Computed properties of Pt2F5 (C2/c)

Pt2F5 was modelled from Pd2F5 (C2/c) by replacing Pd by Pt.

PBEsol: plane-wave DFT (VASP), gave the structure

Computing times, on virtual CPUs of a shared Intel Xeon server
Method | k-points | One run
PBEsol (VASP) | 7×7×5 | 2.5 min on 12 CPUs
HSE06 (VASP) | 4×4×3 | 49 min on 16 CPUs
One run is the wall time to compute the 14-atom cell from scratch, at fixed geometry with those k-points, plus any analysis of its bands, orbitals and charges, which differs between methods.

A machine-learned potential finds that this structure, once disturbed, distorts and gains at least 30 meV per atom. Relaxed with PBEsol (GPAW) in place of PBEsol (VASP), this cell has proportions that differ by 3%, so its geometry is uncertain. The density of states is a broadened average over interpolated bands, and can be 20% or more from the value at the Fermi level itself.

The crystal is monoclinic (C2/c). Its primitive cell in POSCAR format:
Pt2F5
1.0
6.3389 -2.7157 -0.1245
6.3389 2.7157 -0.1245
-1.3247 0 6.137
F Pt
10 4
Direct
0.5936 0.4064 0.25
0.4064 0.5936 0.75
0.0277 0.1847 0.0254
0.9723 0.8153 0.9746
0.8153 0.9723 0.4746
0.1847 0.0277 0.5254
0.7965 0.6118 0.6162
0.2035 0.3882 0.3838
0.3882 0.2035 0.8838
0.6118 0.7965 0.1162
0.9046 0.385 0.3111
0.0954 0.615 0.6889
0.615 0.0954 0.1889
0.385 0.9046 0.8111

Property | PBEsol
Formation energy (eV/atom) | −0.866
Volume per atom (Å³) | 15.03
Density of states within 0.4 eV of E_F (states/eV per atom) | 0.62

It has no band gap in PBEsol, and the states at the Fermi level are mainly Pt d. In GPAW, PBEsol gives a density of states within 0.4 eV of E_F of 0.72 states/eV per atom. r2SCAN in the program VASP has no result, as its relaxation didn't settle in 14 steps. The machine-learned potential PET-OMat-S has no result, as its cell changes shape by over a third as it relaxes.